Hexagonal Mn4S2TeSe from first principles

Mn4S2TeSe was modelled from Fe2SSe (P-6m2; itself made from FeSe by substitution) by making a 1 + 1 superlattice of Se and Te (0001) planes, then replacing Fe by Mn.

Method
PBEsol: plane-wave DFT (Quantum ESPRESSO), gave the structure
MACE-MPA-0: machine-learned potential, relaxed for itself

Computing times, on virtual CPUs of a shared server
Method | k-points | One run
PBEsol (Quantum ESPRESSO) | 12×12×4 | 4.7 min on 8 CPUs
MACE-MPA-0 | n/a | under 1 s on 1 CPU
One run is the wall time to compute the 8-atom cell from scratch, at fixed geometry with those k-points, plus any analysis of its bands, orbitals and charges, which differs between methods.

The formation energy's elemental references include antiferromagnetic fcc Mn and the S8 molecule. The density of states is a broadened average over interpolated bands, and can be 20% or more from the value at the Fermi level itself. Bulk Mn4S2TeSe was computed with parallel spins. At its relaxed geometry under PBEsol, one antiparallel start ends about 200 meV per magnetic atom lower, so the moment, gap and stability given are not the ground state's.

Properties
Property | PBEsol | MACE-MPA-0
Formation energy (eV/atom) | −0.276 | −0.361
Spin moment per atom (μB) | 1.92 | n/a
Volume per atom (Å³) | 17.07 | 19.34
Bulk modulus (GPa) | n/a | 37
Density of states at E_F (states/eV per atom) | 0.78 | n/a

It has no band gap in PBEsol, and the states at the Fermi level are mainly Mn d. In GPAW, PBEsol gives a formation energy of −0.230 eV/atom, a spin moment per atom of 1.75 μB, a volume per atom of 16.56 Å³ and a density of states at E_F of 0.89 states/eV per atom.

Stability
At 0 K, MACE-MPA-0 finds no imaginary vibration in a supercell of 32 atoms.

Structure
The crystal is hexagonal (P-6m2). Its primitive cell in POSCAR format:
Mn4S2TeSe
1.0
3.6548 0 0
-1.8274 3.1652 0
0 0 11.8032
S Mn Te Se
2 4 1 1
Direct
0.6667 0.3333 0.2595
0.6667 0.3333 0.7405
0 0 0.1505
0 0 0.6256
0 0 0.3744
0 0 0.8495
0.3333 0.6667 0
0.3333 0.6667 0.5